Computed properties of Cu2PtNi (Pmmm)

Cu2PtNi was built from Ru2PtNi (Pmmm; itself made from NiFe by substitution) by replacing Ru by Cu.

How was it computed?
The geometry is from PBEsol (VASP, 500 eV cutoff) under symmetry constraints. Values from the machine-learned potential PET-OMAD-S follow a separate relaxation.

Computing times, on virtual CPUs of a shared Intel Xeon server
Method | k-points | One run
PBEsol (VASP) | 14×10×7 | not given
r2SCAN (VASP) | 14×10×7 | not given
PET-OMAD-S | n/a | under 1 s on 1 CPU
PBEsol+DMFT (w2dynamics) | 18×14×10 | 8.5 min on 8 CPUs
One run is the wall time to compute the 4-atom cell from scratch, at fixed geometry with those k-points, plus any analysis of its bands, orbitals and charges, which differs between methods. DMFT's k-points and times are for primitive cells, which can have fewer atoms, and one run covers its bands and all the iterations of its loop.

The properties listed below are for a state with no moment on Ni. The thermal expansion is from quasi-harmonic theory to first order, for the perfect crystal. Against 74 measured crystals, r2SCAN's mean coefficient was typically 10% off, and one time in ten 30% or more. PBEsol's was no worse, at 9% and 21%. The phonons were computed in supercells, with k-meshes of their own and a smearing of 0.3 eV. The learned potential's expansion is only a rough guide: typically 10% off PBEsol's, and at times a third or more. A metal's electrons add a small part, which the learned potential leaves out. The heat capacity is that of harmonic phonons and any free electrons at the static lattice, with the work of expansion. Against 65 measured crystals, the heat capacity in r2SCAN or PBEsol was typically 1.5% off, and one time in ten 5% or more.

Where are the atoms?
data_Cu2PtNi
_symmetry_space_group_name_H-M 'Pmmm'
_symmetry_Int_Tables_number 47
_cell_length_a 2.645
_cell_length_b 3.545
_cell_length_c 5.176
_cell_angle_alpha 90
_cell_angle_beta 90
_cell_angle_gamma 90
loop_
_atom_site_label
_atom_site_fract_x
_atom_site_fract_y
_atom_site_fract_z
Ni1 0.5 0.5 0.5
Cu1 0 0 0.2647
Pt1 0.5 0.5 0

What does the calculation predict?
Property | Method and value
Formation energy (eV/atom) | PBEsol gives −0.029
Volume per atom (Å³) | PBEsol gives 12.13, PET-OMAD-S gives 12.10
Mean linear thermal expansion coefficient at 300 K (10⁻⁶/K) | PBEsol gives 11.22, PET-OMAD-S gives 12.65
Heat capacity at constant pressure at 300 K (J/(K·mol of atoms)) | PBEsol gives 24.7, PET-OMAD-S gives 24.2

It has no band gap in PBEsol, and the states at the Fermi level are mainly Ni d, Cu d and Pt d. Dynamical mean-field theory (PBEsol+DMFT in w2dynamics; U = 8.5 eV and J = 0.93 eV on Ni d) describes the paramagnet at 600 K. Such results depend on U and J. The paramagnet is a Fermi liquid. It has a mass enhancement of 1.7 and no large unscreened d moment.

What is known of its stability?
At 0 K, PBEsol finds no imaginary vibration at the zone centre.